Relaxed structures: CdHg2Te3

In CdHg2Te3, one Hg atom in 8 was replaced by Mg, Cu or Ga. All runs used one cell of 24 atoms, in which the atoms and the lattice relaxed.

CdHg2Te3 (C2), relaxed in r2SCAN:
{"group": "C2", "cell": {"a": 7.826, "b": 4.801, "c": 10.503, "beta": 94.33}, "sites": [["Cd", "2b", 0, 0.3843, 0.5], ["Hg", "4c", 0.1552, 0.8405, 0.1672], ["Te", "2a", 0, 0.4765, 0], ["Te", "4c", 0.2392, 0.7291, 0.659]]}

Mg substituting for Hg in CdHg2Te3 (C2), 1 in 8, relaxed in r2SCAN:
24
Lattice="7.9166 -4.7612 0.0184 -7.8165 -4.6012 -0.1829 0.6847 4.5 -10.3778" pbc="T T T"
Te 0.719 -2.673 -10.433
Te -3.3 -0.322 -10.41
Te 4.62 -0.349 -10.365
Te 0.643 2.017 -10.349
Hg -1.946 -3.228 -8.822
Mg -5.557 -1.141 -8.763
Hg 1.981 -0.921 -8.759
Hg -1.972 1.412 -8.744
Te 2.484 -3.74 -6.997
Te -1.4 -1.309 -6.962
Te 6.428 -1.378 -6.899
Te 2.477 1.029 -6.899
Cd -3.585 -0.446 -5.351
Cd 0.391 -2.951 -5.297
Cd 4.302 -0.667 -5.177
Cd 0.314 1.84 -5.218
Te -1.823 -3.624 -3.652
Te 2.174 -6.001 -3.634
Te 6.061 -3.694 -3.553
Te 2.067 -1.284 -3.558
Hg -0.967 -5.464 -1.888
Hg 2.802 -3.164 -1.769
Hg -5.137 -3.134 -1.823
Hg -1.089 -0.795 -1.777

Mg substituting for Hg in CdHg2Te3 (C2), 1 in 8, relaxed in PBE:
24
Lattice="8.0183 -4.8388 0.006 -7.9102 -4.6656 -0.1969 0.6888 4.5384 -10.3812" pbc="T T T"
Te 0.731 -2.746 -10.437
Te -3.351 -0.357 -10.414
Te 4.678 -0.373 -10.377
Te 0.65 2.02 -10.346
Hg -1.969 -3.286 -8.845
Mg -5.634 -1.181 -8.773
Hg 2.046 -0.951 -8.795
Hg -2.001 1.391 -8.732
Te 2.507 -3.826 -7.03
Te -1.426 -1.346 -6.967
Te 6.509 -1.419 -6.922
Te 2.503 1.023 -6.901
Cd -3.639 -0.474 -5.367
Cd 0.412 -3.014 -5.314
Cd 4.377 -0.695 -5.18
Cd 0.321 1.858 -5.229
Te 2.2 -6.102 -3.664
Te -1.827 -3.69 -3.679
Te 6.141 -3.768 -3.589
Te 2.098 -1.306 -3.585
Hg -0.968 -5.576 -1.925
Hg -5.232 -3.189 -1.823
Hg 2.797 -3.197 -1.754
Hg -1.092 -0.808 -1.787

Cu substituting for Hg in CdHg2Te3 (C2), 1 in 8, relaxed in r2SCAN:
24
Lattice="7.8192 -4.7432 0.1094 -7.7857 -4.689 -0.1262 0.6887 4.6953 -10.3089" pbc="T T T"
Te 0.694 -2.548 -10.296
Te -3.344 -0.158 -10.263
Te 4.589 -0.214 -10.251
Te 0.805 2.389 -10.133
Cu -5.585 -0.624 -9.023
Hg -2.049 -3.175 -8.632
Hg -2.102 1.601 -8.597
Hg 1.931 -0.916 -8.497
Te 2.447 -3.769 -6.947
Te -1.373 -1.254 -6.851
Te 2.525 1.104 -6.796
Te 6.442 -1.242 -6.713
Cd -3.582 -0.422 -5.29
Cd 0.362 -2.944 -5.218
Cd 0.338 1.814 -5.17
Cd 4.233 -0.537 -5.106
Te 2.099 -5.976 -3.489
Te -1.831 -3.595 -3.5
Te 2.054 -1.308 -3.477
Te 5.984 -3.644 -3.413
Hg -1.012 -5.472 -1.753
Hg -5.125 -3.162 -1.794
Hg -1.076 -0.785 -1.721
Hg 2.585 -3.183 -1.58

Cu substituting for Hg in CdHg2Te3 (C2), 1 in 8, relaxed in PBE:
24
Lattice="7.9056 -4.8356 0.1045 -7.8811 -4.796 -0.1296 0.7025 4.7862 -10.3127" pbc="T T T"
Te 0.71 -2.628 -10.305
Te 4.639 -0.209 -10.264
Te -3.381 -0.148 -10.267
Te 0.831 2.469 -10.115
Cu -5.671 -0.579 -9.068
Hg -2.077 -3.259 -8.638
Hg -2.164 1.64 -8.573
Hg 1.97 -0.975 -8.496
Te 2.47 -3.85 -6.959
Te -1.4 -1.304 -6.858
Te 2.552 1.085 -6.797
Te 6.528 -1.272 -6.71
Cd -3.627 -0.459 -5.301
Cd 0.372 -3.001 -5.22
Cd 0.354 1.832 -5.171
Cd 4.298 -0.551 -5.099
Te 2.114 -6.107 -3.515
Te -1.839 -3.691 -3.512
Te 2.084 -1.334 -3.487
Te 6.053 -3.734 -3.44
Hg -1.025 -5.625 -1.779
Hg -5.181 -3.224 -1.81
Hg -1.085 -0.798 -1.723
Hg 2.58 -3.218 -1.548

Ga substituting for Hg in CdHg2Te3 (C2), 1 in 8, relaxed in r2SCAN:
24
Lattice="7.9357 -4.8834 -0.083 -7.6927 -4.4869 -0.219 0.6504 4.3429 -10.4444" pbc="T T T"
Te 0.808 -2.836 -10.614
Te -3.346 -0.47 -10.453
Te 0.629 2.073 -10.402
Hg -1.9 -3.35 -8.95
Hg 1.565 -0.635 -8.875
Ga -5.482 -1.253 -8.826
Hg -2.046 1.313 -8.785
Te 2.526 -4.014 -7.315
Te -1.2 -1.408 -7.16
Te 6.391 -1.558 -7.104
Te 2.713 1.194 -6.946
Cd -3.585 -0.825 -5.612
Cd 0.494 -3.161 -5.488
Cd 0.419 1.864 -5.387
Cd 4.804 -1.603 -4.744
Te 6.166 -4.099 -4.008
Te 2.145 -1.414 -3.861
Te -1.707 -3.719 -3.778
Te 2.27 -6.077 -3.724
Hg -0.698 -5.43 -2.003
Hg 2.758 -3.195 -1.933
Hg -5.213 -3.028 -1.698
Hg 6.659 -5.026 -1.397
Te 3.896 -4.843 -0.119

Ga substituting for Hg in CdHg2Te3 (C2), 1 in 8, relaxed in PBE:
24
Lattice="8.0442 -5.0435 -0.155 -7.7548 -4.5673 -0.2189 0.6848 4.3734 -10.4901" pbc="T T T"
Te 0.894 -2.943 -10.666
Te 4.623 -0.553 -10.638
Te -3.358 -0.52 -10.482
Te 0.652 2.111 -10.488
Hg -1.898 -3.46 -9.01
Ga -5.533 -1.313 -8.865
Hg 1.534 -0.662 -8.888
Hg -2.008 1.289 -8.836
Te 2.599 -4.211 -7.422
Te 6.515 -1.705 -7.223
Te -1.181 -1.514 -7.2
Te 2.76 1.197 -6.978
Cd -3.607 -0.908 -5.66
Cd 0.579 -3.338 -5.568
Cd 0.459 1.901 -5.398
Cd 4.937 -1.835 -4.834
Te 6.309 -4.335 -4.138
Te 2.248 -1.534 -4.001
Te -1.667 -3.948 -3.924
Te 2.362 -6.266 -3.799
Hg -0.625 -5.604 -2.089
Hg 2.795 -3.247 -1.968
Hg -5.279 -3.047 -1.64
Hg 6.703 -5.089 -1.413
